Orthorhombic TiNb2WN4 from first principles

This crystal was derived from TiNb2MoN4 (Pmm2; itself made from NbN by substitution) by replacing Mo by W.

The geometry is from r2SCAN (our DFT code, 500 eV cutoff) under symmetry constraints. Values from the hybrid HSE06 (our DFT code) follow a separate relaxation.

Computing times, on virtual CPUs of a shared AMD EPYC server
Method | k-points | One run
r2SCAN (our DFT code) | 13×7×8 | 1.7 min on 1 CPU
mBEEF (VASP) | 13×7×8 | not given
r2SCAN+SOC (our DFT code) | 13×7×8 | 2.7 min on 2 CPUs
HSE06 (our DFT code) | 11×6×7 | 2.4 min on 4 CPUs
HISS (our DFT code) | 11×6×7 | 2.8 min on 4 CPUs
One run is the wall time to compute the 8-atom cell from scratch, at fixed geometry with those k-points, plus any analysis of its bands, orbitals and charges, which differs between methods.

The resistivity is only the part that phonons cause in a perfect, ordered crystal, by the Boltzmann equation with harmonic phonons and no thermal expansion. In tests, half of 74 compounds measured 1.1 to 2 times r2SCAN's value, or 1.2 to 2.1 times PBEsol's, in part from their defects. A quarter measured more, carbides often several times as much, and a few about a third less than was computed. Spin-orbit coupling is left out, and can matter with W: in tests with Ta, W, Re, Ir and Pt, leaving it out put the resistivity 4 to 36% low. The mean over directions is the inverse of the mean conductivity, and is near a polycrystal's value. HSE06 tends to make a metal's bands too wide and its moments too large, so a GGA is often nearer to measurement.

data_TiNb2WN4
_symmetry_space_group_name_H-M 'Pmm2'
_symmetry_Int_Tables_number 25
_cell_length_a 2.919
_cell_length_b 5.515
_cell_length_c 5.06
_cell_angle_alpha 90
_cell_angle_beta 90
_cell_angle_gamma 90
loop_
_atom_site_label
_atom_site_fract_x
_atom_site_fract_y
_atom_site_fract_z
N1 0 0.2438 0.002
N2 0.5 0.2417 0.4975
Ti1 0.5 0 0.8324
Nb1 0.5 0.5 0.1655
Nb2 0 0.5 0.6699
W1 0 0 0.3333

At 0 K, r2SCAN finds no imaginary vibration in a supercell of 128 atoms.

Formation energy (eV/atom): r2SCAN gives −1.195, HSE06 gives −1.130
Volume per atom (Å³): r2SCAN gives 10.18, HSE06 gives 10.00
Resistivity from phonons at 300 K (mean over directions), in μΩ cm: r2SCAN gives 29.8

It has no band gap in r2SCAN, and the states at the Fermi level are mainly Nb d, Ti d and W d. It has none in HSE06 or HISS either.